Relaxed structures: HfGeO4

One point defect at a time was put into HfGeO4: Hf vacancy; Ge-on-Hf antisite; O interstitial. The perfect cell has 24 atoms. Its lattice was held, and the atoms relaxed.

HfGeO4 (P21212), relaxed in r2SCAN (VASP):
{"group": "P2_12_12", "cell": {"a": 4.613, "b": 5.017, "c": 5.516}, "sites": [["Ge", "2a", 0, 0, 0.576], ["Hf", "2b", 0, 0.5, 0.9214], ["O", "4c", 0.2123, 0.1581, 0.8421], ["O", "4c", 0.2466, 0.6771, 0.632]]}

A neutral Hf vacancy in HfGeO4 (P21212), 24-atom cell, relaxed in r2SCAN (VASP):
23
Lattice="-4.6132 5.0173 0 -4.6132 -5.0173 0 4.6132 0 5.5158" pbc="T T T"
Hf -4.613 0 0.446
O -3.646 -3.267 0.923
O -5.57 -1.746 0.851
O -0.967 -1.75 0.923
O -3.656 1.746 0.851
O -3.45 -0.871 1.982
O -5.777 0.871 1.982
O -1.332 0.963 2.081
O -3.281 4.055 2.081
Ge -4.696 -2.699 2.298
Ge -4.53 2.699 2.298
Ge -2.355 -0.023 3.205
Ge 2.355 0.023 3.205
O -1.116 -1.553 3.491
O 1.116 1.553 3.491
O -3.508 1.675 3.495
O -1.105 3.343 3.495
O -1.268 -4.137 4.496
O -3.345 -0.881 4.496
O 1.412 -0.75 4.702
O -1.412 0.75 4.702
Hf -2.307 -2.509 5.069
Hf -2.307 2.509 5.223

A neutral Hf vacancy in HfGeO4 (P21212), 24-atom cell, relaxed in PBEsol (VASP):
23
Lattice="-4.6365 5.0072 0 -4.6365 -5.0072 0 4.6365 0 5.4947" pbc="T T T"
Hf -4.637 0 0.391
O -3.681 -3.281 0.926
O -5.597 -1.722 0.855
O -0.955 -1.726 0.926
O -3.676 1.722 0.855
O -3.472 -0.892 1.95
O -5.801 0.892 1.95
O -1.357 0.98 2.05
O -3.28 4.027 2.05
Ge -4.715 -2.675 2.307
Ge -4.558 2.675 2.307
Ge -2.384 -0.016 3.179
Ge 2.384 0.016 3.179
O -1.11 -1.537 3.502
O 1.11 1.537 3.502
O -3.522 1.663 3.502
O -1.114 3.344 3.502
O -1.28 -4.113 4.472
O -3.357 -0.894 4.472
O 1.426 -0.767 4.673
O -1.426 0.767 4.673
Hf -2.318 -2.504 5.072
Hf -2.318 2.504 5.238

A neutral Ge-on-Hf antisite in HfGeO4 (P21212), 24-atom cell, relaxed in r2SCAN (VASP):
24
Lattice="-4.6132 5.0173 0 -4.6132 -5.0173 0 4.6132 0 5.5158" pbc="T T T"
Hf -4.613 0 0.438
Ge 0 0 0.519
O -3.686 -3.421 0.803
O -0.927 -1.596 0.803
O -5.583 -1.723 0.857
O -3.643 1.723 0.857
O -3.484 -0.931 2.03
O -1.108 0.834 2.003
O -5.743 0.931 2.03
O -3.505 4.183 2.003
Ge -4.636 -2.58 2.307
Ge -4.591 2.58 2.307
Ge -2.359 0.01 3.202
Ge 2.359 -0.01 3.202
O -3.415 1.662 3.445
O -1.198 3.355 3.445
O -1.21 -1.603 3.48
O 1.21 1.603 3.48
O 1.331 -0.797 4.639
O -1.331 0.797 4.639
O -1.232 -4.263 4.763
O -3.381 -0.755 4.763
Hf -2.307 -2.509 5.072
Hf -2.307 2.509 5.101

A neutral Ge-on-Hf antisite in HfGeO4 (P21212), 24-atom cell, relaxed in PBEsol (VASP):
24
Lattice="-4.6365 5.0072 0 -4.6365 -5.0072 0 4.6365 0 5.4947" pbc="T T T"
Hf -4.637 0 0.405
Ge 0 0 0.507
O -3.709 -3.415 0.805
O -0.927 -1.592 0.805
O -5.61 -1.707 0.862
O -3.663 1.707 0.862
O -3.499 -0.934 2
O -1.122 0.84 1.982
O -5.774 0.934 2
O -3.515 4.167 1.982
Ge -4.66 -2.572 2.315
Ge -4.613 2.572 2.315
Ge -2.379 0.012 3.177
Ge 2.379 -0.012 3.177
O -3.433 1.66 3.45
O -1.203 3.348 3.45
O -1.215 -1.597 3.486
O 1.215 1.597 3.486
O 1.345 -0.805 4.612
O -1.345 0.805 4.612
O -1.239 -4.245 4.734
O -3.397 -0.763 4.734
Hf -2.318 -2.504 5.074
Hf -2.318 2.504 5.108

A neutral O interstitial in HfGeO4 (P21212), 24-atom cell, relaxed in r2SCAN (VASP):
25
Lattice="-4.6132 5.0173 0 -4.6132 -5.0173 0 4.6132 0 5.5158" pbc="T T T"
Hf -4.677 0.041 0.461
Hf -0.06 0.054 0.556
O -3.67 -3.232 0.925
O -5.606 -1.685 0.903
O -1.124 -1.673 0.998
O -3.651 1.705 0.957
O -1.175 0.969 2.029
O -5.804 0.902 2.061
O -3.561 4.148 2.076
O -3.536 -0.811 2.16
Ge -4.611 -2.42 2.383
Ge -4.686 2.521 2.376
Ge 2.255 0.01 3.206
Ge -2.284 0.125 3.153
O -1.342 3.387 3.422
O -3.503 1.641 3.533
O 1.178 1.61 3.479
O -1.218 -1.569 3.551
O -1.212 0.968 4.61
O -1.36 -4.214 4.695
O -4.016 -1.355 4.713
O 1.286 -0.754 4.704
O -2.904 -0.403 4.906
Hf -2.339 -2.519 5.126
Hf -2.352 2.555 5.127

A neutral O interstitial in HfGeO4 (P21212), 24-atom cell, relaxed in PBEsol (VASP):
25
Lattice="-4.6365 5.0072 0 -4.6365 -5.0072 0 4.6365 0 5.4947" pbc="T T T"
Hf -4.7 0.036 0.434
Hf -0.058 0.061 0.533
O -3.689 -3.231 0.937
O -5.63 -1.675 0.91
O -1.122 -1.654 0.999
O -3.676 1.691 0.963
O -5.838 0.903 2.03
O -1.186 0.972 2
O -3.555 -0.809 2.132
O -3.576 4.138 2.051
Ge -4.633 -2.412 2.392
Ge -4.711 2.517 2.381
Ge -2.301 0.128 3.122
Ge 2.267 0.01 3.18
O -1.349 3.376 3.428
O -3.527 1.634 3.539
O 1.18 1.601 3.489
O -1.223 -1.564 3.554
O -1.223 0.972 4.579
O -1.372 -4.198 4.668
O -4.028 -1.353 4.682
O 1.299 -0.766 4.679
O -2.909 -0.405 4.889
Hf -2.355 -2.513 5.13
Hf -2.36 2.545 5.131
